Tetragonal Ti3VO8 from first principles

The starting structure is that of TiO2 (I4_1/amd), with 1/4 of the Ti replaced by V in one ordered arrangement.

How was it computed?
Structure relaxed by PBE in the program VASP. Relaxed separately: the machine-learned potential PET-OMat-S.

Computing times, on virtual CPUs of a shared server
Method | k-points | One run
PBE (VASP) | 8×8×3 | 2.7 min on 4 CPUs
rSCAN (VASP) | 8×8×3 | 7.6 min on 4 CPUs
PET-OMat-S | n/a | under 1 s on 1 CPU
One run is the wall time to compute the 12-atom cell from scratch, at fixed geometry with those k-points, plus any analysis of its bands, orbitals and charges, which differs between methods.

A machine-learned potential finds that this structure, once disturbed, distorts and gains at least 7 meV per atom. The density of states is a broadened average over interpolated bands, and can be 20% or more from the value at the Fermi level itself. The orbitals' densities at the program's own Fermi level add up to more than the PBE density of states. Two such values in three are over 10% too low, and some by half. PBE often misses the gap of magnetic compounds like this one. Bulk Ti3VO8 was computed with parallel spins. At its relaxed geometry under PBE, one antiparallel start ends about 70 meV per magnetic atom higher, and no other order was tried. The k-mesh alone can make changes of about 3% in the density of states, so its trend here is hardly resolved.

Where are the atoms?
data_Ti3VO8
_symmetry_space_group_name_H-M 'P-4m2'
_symmetry_Int_Tables_number 115
_cell_length_a 3.787
_cell_length_b 3.787
_cell_length_c 9.631
_cell_angle_alpha 90
_cell_angle_beta 90
_cell_angle_gamma 90
loop_
_atom_site_label
_atom_site_fract_x
_atom_site_fract_y
_atom_site_fract_z
O1 0.5 0.5 0.2027
O2 0 0.5 0.0363
O3 0 0.5 0.4551
O4 0 0 0.2914
Ti1 0 0.5 0.2467
Ti2 0 0 0.5
V1 0.5 0.5 0

What is known of its stability?
At 0 K, PET-OMat-S finds it unstable, with imaginary vibration in a supercell of 48 atoms (down to 703i cm⁻¹).

What does the calculation predict?
Formation energy (eV/atom): PBE gives −2.875
Spin moment per atom (μB): PBE gives 0.08
Volume per atom (Å³): PBE gives 11.51, PET-OMat-S gives 11.67
Bulk modulus (GPa): PET-OMat-S gives 174
Density of states within 0.4 eV of E_F (states/eV per atom): PBE gives 0.24

It has no band gap in PBE, and the states at the Fermi level are mainly V d.